Relaxed structures: Ir3Fe3Ni

In Ir3Fe3Ni, every Ni atom was replaced by Pd or Pt. Each began in the structure of Ir3Fe3Ni, and the atoms and the lattice relaxed within its symmetry.

Ir3Fe3Ni (Cmcm), spin-polarized, relaxed in r2SCAN (doubtful):
{"group": "Cmcm", "cell": {"a": 3.859, "b": 23.97, "c": 3.88}, "sites": [["Fe", "4c", 0, 0.1124, 0.75], ["Fe", "4c", 0, 0.3189, 0.25], ["Fe", "4c", 0, 0.39, 0.75], ["Ir", "4c", 0, 0.0405, 0.25], ["Ir", "4c", 0, 0.2502, 0.75], ["Ir", "4c", 0, 0.4591, 0.25], ["Ni", "4c", 0, 0.1778, 0.25]]}

Ir3Fe3Ni (Cmcm), spin-polarized, relaxed in PBEsol:
{"group": "Cmcm", "cell": {"a": 3.757, "b": 24.182, "c": 3.78}, "sites": [["Fe", "4c", 0, 0.1121, 0.75], ["Fe", "4c", 0, 0.3207, 0.25], ["Fe", "4c", 0, 0.389, 0.75], ["Ir", "4c", 0, 0.0414, 0.25], ["Ir", "4c", 0, 0.2496, 0.75], ["Ir", "4c", 0, 0.4591, 0.25], ["Ni", "4c", 0, 0.1774, 0.25]]}

Ir3Fe3Pd (Cmcm), spin-polarized, relaxed in PBEsol:
{"group": "Cmcm", "cell": {"a": 3.774, "b": 25.27, "c": 3.807}, "sites": [["Fe", "4c", 0, 0.1065, 0.75], ["Fe", "4c", 0, 0.3202, 0.25], ["Fe", "4c", 0, 0.3943, 0.75], ["Ir", "4c", 0, 0.0396, 0.25], ["Ir", "4c", 0, 0.2498, 0.75], ["Ir", "4c", 0, 0.4608, 0.25], ["Pd", "4c", 0, 0.1743, 0.25]]}

Ir3Fe3Pt (Cmcm), spin-polarized, relaxed in PBEsol:
{"group": "Cmcm", "cell": {"a": 3.766, "b": 25.412, "c": 3.802}, "sites": [["Fe", "4c", 0, 0.1066, 0.75], ["Fe", "4c", 0, 0.3214, 0.25], ["Fe", "4c", 0, 0.3943, 0.75], ["Ir", "4c", 0, 0.039, 0.25], ["Ir", "4c", 0, 0.2499, 0.75], ["Ir", "4c", 0, 0.461, 0.25], ["Pt", "4c", 0, 0.1743, 0.25]]}

Ir3Fe3Pd (Cmcm), held on the lattice of Ir3Fe3Ni, spin-polarized, relaxed in r2SCAN:
{"group": "Cmcm", "cell": {"a": 3.859, "b": 23.968, "c": 3.879}, "sites": [["Fe", "4c", 0, 0.108, 0.75], ["Fe", "4c", 0, 0.3199, 0.25], ["Fe", "4c", 0, 0.3934, 0.75], ["Ir", "4c", 0, 0.0394, 0.25], ["Ir", "4c", 0, 0.2501, 0.75], ["Ir", "4c", 0, 0.46, 0.25], ["Pd", "4c", 0, 0.1739, 0.25]]}

Ir3Fe3Pd (Cmcm), held on the lattice of Ir3Fe3Ni, spin-polarized, relaxed in PBEsol:
{"group": "Cmcm", "cell": {"a": 3.757, "b": 24.182, "c": 3.779}, "sites": [["Fe", "4c", 0, 0.1079, 0.75], ["Fe", "4c", 0, 0.3219, 0.25], ["Fe", "4c", 0, 0.3928, 0.75], ["Ir", "4c", 0, 0.0402, 0.25], ["Ir", "4c", 0, 0.2498, 0.75], ["Ir", "4c", 0, 0.46, 0.25], ["Pd", "4c", 0, 0.1745, 0.25]]}
